Crystal record: Mg4YNbO8 (I-4)

This crystal was built from Mg4AlNbO8 (I-4; itself made from Zn2SiO4 by substitution) by replacing Al by Y.

Method
Structure relaxed by PBE in the program VASP. Also run on that structure: r2SCAN (VASP). Relaxed separately: the machine-learned potential SevenNet-l3i5.

Computing times, on virtual CPUs of a shared server
Method | k-points | One run
PBE (VASP) | 5×5×5 | 3.5 min on 1 CPU
r2SCAN (VASP) | 5×5×5 | 4.5 min on 2 CPUs
SevenNet-l3i5 | n/a | 1 s on 1 CPU
One run is the wall time to compute the 14-atom cell from scratch, at fixed geometry with those k-points, plus any analysis of its bands, orbitals and charges, which differs between methods.

In PBE, the valence edge lies off the points of symmetry and was only roughly located, which at times puts the hole mass 10% or more off.

Properties
Band gap (eV): PBE gives 3.13, r2SCAN gives 3.63
Formation energy (eV/atom): PBE gives −2.718, SevenNet-l3i5 gives −2.642
Volume per atom (Å³): PBE gives 14.52, SevenNet-l3i5 gives 14.69
Bulk modulus (GPa): SevenNet-l3i5 gives 81
Harmonic-mean electron mass (m_e): PBE gives 0.560
Harmonic-mean hole mass (m_e): PBE gives 3.92

In PBE the gap is nearly direct; the valence edge is mainly O p.

Stability
At 0 K, SevenNet-l3i5 finds no imaginary vibration at the zone centre.

Structure
data_Mg4YNbO8
_symmetry_space_group_name_H-M 'I-4'
_symmetry_Int_Tables_number 82
_cell_length_a 7.475
_cell_length_b 7.475
_cell_length_c 7.275
_cell_angle_alpha 90
_cell_angle_beta 90
_cell_angle_gamma 90
loop_
_atom_site_label
_atom_site_fract_x
_atom_site_fract_y
_atom_site_fract_z
O1 0.0319 0.2086 0.6404
O2 0.0346 0.268 0.0882
Mg1 0.2395 0.1185 0.1207
Y1 0 0.5 0.25
Nb1 0 0 0.5

Y has 4 O at 2.11 Å; Mg has 4 O at 1.91 to 2.15 Å; Nb has 4 O at 1.88 Å.